Relaxed structures: LaCo12B6

One point defect at a time was put into LaCo12B6: Co vacancy (3-fold site); H interstitial. The perfect cell has 38 atoms. Its lattice was held, and the atoms relaxed.

A neutral Co vacancy (3-fold site) in LaCo12B6 (R-3m), 38-atom cell, spin-polarized, relaxed in PBEsol:
37
Lattice="0 -5.3939 -4.901 4.6712 -2.6969 4.901 -4.6712 -2.6969 4.901" pbc="T T T"
La 0.018 -5.405 -4.836
Co -1.314 -6.133 -2.189
Co -0.017 -3.886 -2.189
B 2.077 -6.593 -0.377
Co 0.033 -6.834 -0.323
B -2.05 -6.577 -0.312
Co -1.27 -4.661 -0.268
Co 1.263 -4.702 -0.323
B 0 -3.027 -0.312
Co -1.701 -7.828 1.228
Co 1.691 -7.814 1.215
Co -2.967 -5.676 1.234
Co 2.941 -5.648 1.215
Co -1.24 -2.683 1.234
Co 1.258 -2.703 1.228
B -0.013 -8.435 2.146
B -2.609 -3.888 2.121
B 2.627 -3.862 2.146
La -0.005 -5.391 2.458
B -2.623 -6.932 2.772
B 2.605 -6.898 2.774
B 0.021 -2.353 2.772
Co -1.268 -8.098 3.682
Co 1.245 -8.094 3.679
Co -2.964 -5.135 3.676
Co 2.961 -5.122 3.679
Co -1.706 -2.956 3.676
Co 1.708 -2.944 3.682
B -0.007 -7.762 5.226
Co -1.274 -6.13 5.163
Co 1.275 -6.13 5.162
B -2.027 -4.224 5.22
B 2.047 -4.203 5.226
Co 0.001 -3.923 5.163
Co 0.003 -6.854 7.097
Co -1.254 -4.67 7.119
Co 1.266 -4.666 7.097

A neutral Co vacancy (3-fold site) in LaCo12B6 (R-3m), 38-atom cell, spin-polarized, relaxed in r2SCAN (doubtful):
37
Lattice="0 -5.4383 -4.936 4.7097 -2.7191 4.936 -4.7097 -2.7191 4.936" pbc="T T T"
La 0.038 -5.46 -4.867
Co -1.327 -6.179 -2.175
Co -0.022 -3.919 -2.175
Co 0.001 -6.889 -0.345
B -2.087 -6.64 -0.287
Co -1.337 -4.666 -0.251
Co 1.257 -4.714 -0.345
B -0.002 -3.03 -0.287
B 2.013 -6.6 -0.187
Co -1.726 -7.932 1.239
Co -3.006 -5.737 1.249
Co -1.244 -2.685 1.249
Co 1.297 -2.697 1.239
Co 1.708 -7.883 1.261
Co 2.971 -5.695 1.261
B 0.002 -8.495 2.14
B -2.622 -3.925 2.133
B 2.648 -3.912 2.14
La -0.002 -5.437 2.455
B -2.578 -6.941 2.818
B 2.603 -6.941 2.823
B 0.012 -2.454 2.818
Co -1.336 -8.285 3.691
Co 1.231 -8.18 3.716
Co -2.999 -5.167 3.689
Co 2.99 -5.134 3.716
Co -1.735 -2.976 3.689
Co 1.797 -2.858 3.691
Co -1.297 -6.23 5.147
Co 0.037 -3.919 5.147
Co 1.294 -6.185 5.196
B -2.009 -4.278 5.173
B -0.022 -7.864 5.251
B 2.09 -4.206 5.251
Co 0.008 -6.924 7.119
Co -1.215 -4.737 7.093
Co 1.291 -4.702 7.119

A neutral H interstitial in LaCo12B6 (R-3m), 38-atom cell, spin-polarized, relaxed in PBEsol:
{"group": "R3m", "cell": {"a": 9.342, "c": 14.703}, "sites": [["B", "9b", 0.0404, 0.5202, 0.3593], ["B", "9b", 0.0408, 0.5204, 0.8581], ["B", "9b", 0.1851, 0.3703, 0.9803], ["B", "9b", 0.1863, 0.3727, 0.4815], ["Co", "9b", 0.0906, 0.1813, 0.8202], ["Co", "9b", 0.0933, 0.1866, 0.319], ["Co", "9b", 0.1814, 0.0907, 0.689], ["Co", "9b", 0.1816, 0.0908, 0.1873], ["Co", "18c", 0.0005, 0.3666, 0.7534], ["Co", "18c", 0.0007, 0.3668, 0.2537], ["H", "3a", 0, 0, 0.3582], ["La", "3a", 0, 0, 0.0035], ["La", "3a", 0, 0, 0.5113]]}

A neutral H interstitial in LaCo12B6 (R-3m), 38-atom cell, spin-polarized, relaxed in r2SCAN (doubtful):
{"group": "R3m", "cell": {"a": 9.419, "c": 14.808}, "sites": [["B", "9b", 0.039, 0.5195, 0.3586], ["B", "9b", 0.0406, 0.5203, 0.8569], ["B", "9b", 0.1849, 0.3697, 0.9817], ["B", "9b", 0.1858, 0.3717, 0.4827], ["Co", "9b", 0.0918, 0.1836, 0.8193], ["Co", "9b", 0.0937, 0.1874, 0.3177], ["Co", "9b", 0.1836, 0.0918, 0.6898], ["Co", "9b", 0.1851, 0.0925, 0.1885], ["Co", "18c", 0.0002, 0.3659, 0.7536], ["Co", "18c", 0.0007, 0.3664, 0.2538], ["H", "3a", 0, 0, 0.3559], ["La", "3a", 0, 0, 0.0041], ["La", "3a", 0, 0, 0.5103]]}
